Relaxed structures: Li3Sb

Films of Li3Sb with (110) faces were cut to different thicknesses. Each has the bulk's composition, and bare surfaces. The in-plane lattice was held at the bulk's, and all atoms relaxed.

The (110) surface of Li3Sb (Fm-3m), 4.6 Å film, relaxed in PBEsol (VASP):
8
Lattice="4.5907 0 0 0 6.4923 0 0 0 15.2954" pbc="T T F"
Li 0 1.784 6.355
Li 0 4.708 6.355
Sb 2.295 3.246 6.732
Li 2.295 0 6.782
Li 0 3.246 8.513
Sb 0 0 8.563
Li 2.295 1.462 8.94
Li 2.295 5.031 8.94

The (110) surface of Li3Sb (Fm-3m), 6.9 Å film, relaxed in PBEsol (VASP):
12
Lattice="4.5907 0 0 0 6.4923 0 0 0 17.5907" pbc="T T F"
Li 0 1.844 6.439
Li 0 4.648 6.439
Sb 2.295 3.246 6.462
Li 2.295 0 6.875
Sb 0 0 8.795
Li 2.295 1.8 8.795
Li 0 3.246 8.795
Li 2.295 4.692 8.795
Li 2.295 0 10.716
Sb 2.295 3.246 11.129
Li 0 1.844 11.152
Li 0 4.648 11.152

The (110) surface of Li3Sb (Fm-3m), 9.2 Å film, relaxed in PBEsol (VASP):
16
Lattice="4.5907 0 0 0 6.4923 0 0 0 19.8861" pbc="T T F"
Li 0 1.819 6.366
Li 0 4.673 6.366
Sb 2.295 3.246 6.598
Li 2.295 0 6.829
Sb 0 0 8.618
Li 0 3.246 8.64
Li 2.295 1.672 8.914
Li 2.295 4.82 8.914
Li 0 1.574 10.972
Li 0 4.918 10.972
Li 2.295 0 11.246
Sb 2.295 3.246 11.268
Li 0 3.246 13.057
Sb 0 0 13.288
Li 2.295 1.427 13.52
Li 2.295 5.065 13.52

The (110) surface of Li3Sb (Fm-3m), 11.5 Å film, relaxed in PBEsol (VASP):
20
Lattice="4.5907 0 0 0 6.4923 0 0 0 22.1815" pbc="T T F"
Li 0 1.834 6.42
Li 0 4.658 6.42
Sb 2.295 3.246 6.531
Li 2.295 0 6.803
Sb 0 0 8.701
Li 0 3.246 8.74
Li 2.295 1.694 8.832
Li 2.295 4.799 8.832
Li 2.295 0 11.091
Li 0 1.645 11.091
Sb 2.295 3.246 11.091
Li 0 4.847 11.091
Li 2.295 1.694 13.35
Li 2.295 4.799 13.35
Li 0 3.246 13.441
Sb 0 0 13.48
Li 2.295 0 15.378
Sb 2.295 3.246 15.651
Li 0 1.834 15.761
Li 0 4.658 15.761
